Relaxed structures: ZnBeSeTe

In ZnBeSeTe, every Zn atom was replaced by Mg or Mn. Each began in the structure of ZnBeSeTe, and the atoms and the lattice relaxed within its symmetry.

ZnBeSeTe (P3m1), relaxed in HSE06 (VASP):
{"group": "P3m1", "cell": {"a": 4.003, "c": 19.732}, "sites": [["Be", "1a", 0, 0, 0.8185], ["Be", "1b", "1/3", "2/3", 0.5065], ["Be", "1c", "2/3", "1/3", 0.1711], ["Se", "1a", 0, 0, 0.4741], ["Se", "1b", "1/3", "2/3", 0.6185], ["Se", "1c", "2/3", "1/3", 0.7865], ["Te", "1a", 0, 0, 0.9413], ["Te", "1b", "1/3", "2/3", 0.1305], ["Te", "1c", "2/3", "1/3", 0.2938], ["Zn", "1a", 0, 0, 0.3501], ["Zn", "1b", "1/3", "2/3", 0.9975], ["Zn", "1c", "2/3", "1/3", 0.6616]]}

MnBeSeTe (P3m1), spin-polarized, relaxed in HSE06 (VASP):
{"group": "P3m1", "cell": {"a": 4.036, "c": 20.607}, "sites": [["Be", "1a", 0, 0, 0.8181], ["Be", "1b", "1/3", "2/3", 0.5079], ["Be", "1c", "2/3", "1/3", 0.1716], ["Mn", "1a", 0, 0, 0.3532], ["Mn", "1b", "1/3", "2/3", 0.9998], ["Mn", "1c", "2/3", "1/3", 0.6632], ["Se", "1a", 0, 0, 0.4766], ["Se", "1b", "1/3", "2/3", 0.615], ["Se", "1c", "2/3", "1/3", 0.7874], ["Te", "1a", 0, 0, 0.9356], ["Te", "1b", "1/3", "2/3", 0.1328], ["Te", "1c", "2/3", "1/3", 0.289]]}

MnBeSeTe (P3m1), spin-polarized, relaxed in PBEsol (VASP):
{"group": "P3m1", "cell": {"a": 3.921, "c": 20.5}, "sites": [["Be", "1a", 0, 0, 0.8166], ["Be", "1b", "1/3", "2/3", 0.5072], ["Be", "1c", "2/3", "1/3", 0.1711], ["Mn", "1a", 0, 0, 0.3556], ["Mn", "1b", "1/3", "2/3", 0.0009], ["Mn", "1c", "2/3", "1/3", 0.6645], ["Se", "1a", 0, 0, 0.4758], ["Se", "1b", "1/3", "2/3", 0.6151], ["Se", "1c", "2/3", "1/3", 0.7867], ["Te", "1a", 0, 0, 0.9361], ["Te", "1b", "1/3", "2/3", 0.1307], ["Te", "1c", "2/3", "1/3", 0.2897]]}

MnBeSeTe (P3m1), spin-polarized, relaxed in r2SCAN (VASP):
{"group": "P3m1", "cell": {"a": 4.032, "c": 20.565}, "sites": [["Be", "1a", 0, 0, 0.8177], ["Be", "1b", "1/3", "2/3", 0.5078], ["Be", "1c", "2/3", "1/3", 0.1715], ["Mn", "1a", 0, 0, 0.3535], ["Mn", "1b", "1/3", "2/3", 0], ["Mn", "1c", "2/3", "1/3", 0.6633], ["Se", "1a", 0, 0, 0.4761], ["Se", "1b", "1/3", "2/3", 0.6156], ["Se", "1c", "2/3", "1/3", 0.7867], ["Te", "1a", 0, 0, 0.9361], ["Te", "1b", "1/3", "2/3", 0.132], ["Te", "1c", "2/3", "1/3", 0.2898]]}

MnBeSeTe (P3m1), held on the lattice of ZnBeSeTe, spin-polarized, relaxed in PBEsol (VASP):
{"group": "P3m1", "cell": {"a": 3.978, "c": 19.562}, "sites": [["Be", "1a", 0, 0, 0.8143], ["Be", "1b", "1/3", "2/3", 0.5065], ["Be", "1c", "2/3", "1/3", 0.1698], ["Mn", "1a", 0, 0, 0.3545], ["Mn", "1b", "1/3", "2/3", 0.9985], ["Mn", "1c", "2/3", "1/3", 0.6621], ["Se", "1a", 0, 0, 0.4781], ["Se", "1b", "1/3", "2/3", 0.6178], ["Se", "1c", "2/3", "1/3", 0.7877], ["Te", "1a", 0, 0, 0.9371], ["Te", "1b", "1/3", "2/3", 0.1319], ["Te", "1c", "2/3", "1/3", 0.2917]]}

MnBeSeTe (P3m1), held on the lattice of ZnBeSeTe, spin-polarized, relaxed in r2SCAN (VASP):
{"group": "P3m1", "cell": {"a": 4.008, "c": 19.685}, "sites": [["Be", "1a", 0, 0, 0.8154], ["Be", "1b", "1/3", "2/3", 0.5069], ["Be", "1c", "2/3", "1/3", 0.1703], ["Mn", "1a", 0, 0, 0.3537], ["Mn", "1b", "1/3", "2/3", 0.999], ["Mn", "1c", "2/3", "1/3", 0.662], ["Se", "1a", 0, 0, 0.4782], ["Se", "1b", "1/3", "2/3", 0.6172], ["Se", "1c", "2/3", "1/3", 0.7875], ["Te", "1a", 0, 0, 0.9361], ["Te", "1b", "1/3", "2/3", 0.1328], ["Te", "1c", "2/3", "1/3", 0.2908]]}
